Computed properties of Sn3Pt2S10 (P-3m1)

The starting structure is that of SnS2 (P-3m1), with 2/5 of the Sn replaced by Pt in one ordered arrangement.

The geometry is from r2SCAN+D3(BJ) (VASP, 450 eV cutoff) under symmetry constraints. Single-point runs followed with the hybrid HSE06+D3(BJ) (VASP) and BEEF-vdW (VASP). Values from rev-vdW-DF2 (VASP) follow a separate relaxation.

Computing times, on virtual CPUs of a shared Intel Xeon server
Method | k-points | One run
r2SCAN+D3(BJ) (VASP) | 10×10×1 | not given
r2SCAN+D3(BJ) (GPAW) | 10×10×1 | 7.4 min on 8 CPUs
rev-vdW-DF2 (VASP) | 10×10×1 | not given
BEEF-vdW (VASP) | 10×10×1 | not given
r2SCAN (VASP) | 10×10×1 | not given
HSE06+D3(BJ) (VASP) | 10×10×1 | not given
One run is the wall time to compute the 15-atom cell from scratch, at fixed geometry with those k-points, plus any analysis of its bands, orbitals and charges, which differs between methods. HSE06+D3(BJ) (VASP) takes its exact exchange from every second k-point along each axis.

Spin-orbit coupling is left out of the properties listed below, though the crystal holds Pt. The formation energy's elemental references include the S8 molecule. BEEF-vdW is a GGA with nonlocal correlation for dispersion forces, fitted with surface chemistry in mind. BEEF-vdW typically makes a semiconductor's gap 0.9 eV too narrow.

The crystal is trigonal (P-3m1). Its primitive cell in extended XYZ format, in Å:
15
Lattice="3.6115 0 0 -1.8057 3.1276 0 0 0 27.9738" pbc="T T T"
S 0 2.085 21.459
S 1.806 1.043 24.329
S 0 2.085 26.709
S 1.806 1.043 1.264
S 0 2.085 3.645
S 1.806 1.043 6.515
S 0 2.085 9.471
S 1.806 1.043 12.509
S 0 2.085 15.465
S 1.806 1.043 18.503
Sn 0 0 19.981
Sn 0 0 7.993
Sn 0 0 13.987
Pt 0 0 25.525
Pt 0 0 2.449

Sn has 6 S at 2.56 Å; Pt has 6 S at 2.40 Å.

Property | r2SCAN+D3(BJ) | HSE06+D3(BJ) | rev-vdW-DF2 | BEEF-vdW
Band gap (eV) | 0.65 | 1.16 | 0.23 | 0.51
Formation energy (eV/atom) | −0.545 | n/a | −0.495 | n/a
Volume per atom (Å³) | 21.06 | n/a | 21.01 | n/a
Harmonic-mean electron mass (m_e) | 0.703 | n/a | n/a | 0.725
Harmonic-mean hole mass (m_e) | 1.08 | n/a | n/a | 1.14

In r2SCAN+D3(BJ) the gap is indirect; the valence edge is mainly S p; the conduction edge is mainly Sn s and S p.